Relaxed structures: WRu3O8

In WRu3O8, every Ru atom was replaced by Ti, Mo, Ta or Ir. Each began in the structure of WRu3O8, and the atoms and the lattice relaxed within its symmetry.

WMo3O8 (Cmmm), held on the lattice of WRu3O8, relaxed in PBE (VASP):
{"group": "Cmmm", "cell": {"a": 6.658, "b": 6.764, "c": 5.819}, "sites": [["Mo", "2c", 0, 0.5, 0.5], ["Mo", "4k", 0, 0, 0.2751], ["O", "4g", 0.2046, 0, 0], ["O", "4h", 0.2185, 0, 0.5], ["O", "8n", 0, 0.2899, 0.2447], ["W", "2b", 0, 0.5, 0]]}
